Crystal record: Zn3As2S2Cl8 (C2/m)

Zn3As2S2Cl8 was built from Hg3Bi2S2Cl8 (C2/m) by replacing Hg by Zn, then replacing Bi by As.

How was it computed?
PBEsol: plane-wave DFT (VASP), gave the structure
HSE06@PBE: hybrid DFT (GPAW), at the PBEsol geometry

Computing times, on virtual CPUs of a shared server
Method | k-points | One run
PBEsol (VASP) | 5×5×4 | not given
HSE06@PBE (GPAW) | 3×3×2 | 8.2 min on 4 CPUs
One run is the wall time to compute the 15-atom cell from scratch, at fixed geometry with those k-points, plus any analysis of its bands, orbitals and charges, which differs between methods.

An atom moved by 1.2 Å as the cell relaxed, so its bonds may not be those that it was built with. The cell's proportions changed by 37% as it relaxed. A machine-learned potential finds that this structure, once disturbed, distorts and gains at least 55 meV per atom. The formation energy's elemental references include the S8 molecule.

What does the calculation predict?
Property | PBEsol | HSE06@PBE
Band gap (eV) | 2.40 | 3.54
Formation energy (eV/atom) | −0.718 | n/a
Volume per atom (Å³) | 26.93 | n/a
Harmonic-mean electron mass (m_e) | 1.616 | n/a

In PBEsol the gap is nearly direct; the valence edge is mainly Cl p and S p; the conduction edge is mainly As p and Cl p.

What is known of its stability?
At 0 K, the machine-learned potential PET-MAD-S 1.6 finds it unstable, with imaginary vibration at the zone centre (down to 117i cm⁻¹).

Where are the atoms?
The crystal is monoclinic (C2/m). Its primitive cell in extended XYZ format, in Å:
15
Lattice="3.3736 -6.1205 0.7576 6.9881 0.0878 0.7576 -2.6544 1.5455 8.9913" pbc="T T T"
S 4.405 -2.565 9.067
S 3.302 -1.923 1.439
Cl 2.919 -3.848 5.253
Cl 4.788 -0.639 5.253
Cl 6.713 -1.79 2.542
Cl 4.871 -4.955 2.542
Cl 0.994 -2.698 7.965
Cl 2.837 0.467 7.965
Cl 8.489 -4.943 3.18
Cl -0.782 0.455 7.327
Zn 1.687 -3.06 0.379
Zn 3.494 0.044 0.379
Zn 5.181 -3.016 0.758
As -0.351 0.204 3.052
As 8.058 -4.692 7.454